Relaxed structures: Ag5Al2

Films of Ag5Al2 were cut with (0001) or (10-11) faces. Each has the bulk's composition, and bare surfaces. Indices refer to the conventional cell of the ordered crystal (R-3m). On the cubic axes of the simpler crystal in which Al and Ag aren't told apart, (0001) is of the type {111} and (10-11) is of the type {955}. The in-plane lattice was held at the bulk's, and all atoms relaxed.

Ag5Al2 (R-3m), relaxed in PBEsol:
{"group": "R-3m", "cell": {"a": 2.89, "c": 47.474}, "sites": [["Ag", "3a", 0, 0, 0], ["Ag", "6c", 0, 0, 0.1421], ["Ag", "6c", 0, 0, 0.426], ["Al", "6c", 0, 0, 0.2863]]}

The (0001) surface of Ag5Al2 (R-3m), 15.8 Å film, relaxed in r2SCAN:
7
Lattice="2.9075 0 0 -1.4537 2.518 0 0 0 26.4571" pbc="T T F"
Ag 1.454 0.839 6.438
Ag 0 1.679 8.808
Al 0 0 10.987
Ag 1.454 0.839 13.229
Al 0 1.679 15.47
Ag 0 0 17.649
Ag 1.454 0.839 20.019

The (0001) surface of Ag5Al2 (R-3m), 15.8 Å film, relaxed in PBEsol:
7
Lattice="2.8904 0 0 -1.4452 2.5031 0 0 0 26.4571" pbc="T T F"
Ag 1.445 0.834 6.519
Ag 0 1.669 8.853
Al 0 0 11.005
Ag 1.445 0.834 13.229
Al 0 1.669 15.452
Ag 0 0 17.604
Ag 1.445 0.834 19.938

The (10-11) surface of Ag5Al2 (R-3m), 10.0 Å film, relaxed in r2SCAN (doubtful: the cells may differ in a second way, such as a distortion that only some of them made, so their differences needn't come from the stated change):
28
Lattice="16.1158 0.0143 0 -0.2648 2.8954 0 0 0 22.6343" pbc="T T F"
Ag 10.393 2.411 6.054
Ag 8.281 0.757 7.062
Al 12.844 2.635 7.222
Ag 15.2 1.39 7.445
Al 1.414 0.129 7.967
Ag 5.955 2.005 8.142
Ag 10.929 1 8.431
Ag 3.815 0.349 9.12
Ag 8.522 2.239 9.544
Al 13.218 1.209 9.771
Ag 15.349 2.864 10.047
Al 1.672 1.613 10.376
Ag 6.378 0.583 10.611
Ag 11.045 2.47 10.934
Ag 4.005 1.826 11.7
Ag 8.936 0.817 12.023
Al 13.378 2.684 12.259
Ag 15.817 1.447 12.587
Al 2.097 0.192 12.863
Ag 6.528 2.057 13.091
Ag 11.5 1.052 13.514
Ag 4.385 0.401 14.203
Ag 9.095 2.292 14.492
Al 13.901 1.272 14.667
Ag 0.115 0.01 15.19
Al 2.206 1.662 15.412
Ag 7.033 0.643 15.573
Ag 4.656 1.886 16.58

The (10-11) surface of Ag5Al2 (R-3m), 10.0 Å film, relaxed in PBEsol (doubtful: the cells may differ in a second way, such as a distortion that only some of them made, so their differences needn't come from the stated change):
28
Lattice="15.9112 0.0042 0 -0.2633 2.8784 0 0 0 22.6343" pbc="T T F"
Ag 10.18 2.382 6.079
Ag 8.129 0.744 7.127
Al 12.602 2.604 7.128
Ag 14.937 1.366 7.492
Al 1.371 0.125 7.929
Ag 5.843 1.986 8.197
Ag 10.75 0.983 8.441
Ag 3.731 0.341 9.149
Ag 8.389 2.219 9.567
Al 13.035 1.192 9.715
Ag 15.144 2.836 10.058
Al 1.644 1.602 10.381
Ag 6.284 0.575 10.628
Ag 10.915 2.45 10.922
Ag 3.941 1.812 11.713
Ag 8.835 0.808 12.006
Al 13.212 2.66 12.254
Ag 15.623 1.429 12.576
Al 2.085 0.191 12.92
Ag 6.467 2.043 13.067
Ag 11.388 1.042 13.485
Ag 4.369 0.4 14.193
Ag 9.013 2.276 14.437
Al 13.749 1.258 14.705
Ag 0.183 0.017 15.142
Ag 6.99 0.639 15.507
Al 2.254 1.657 15.506
Ag 4.677 1.879 16.555
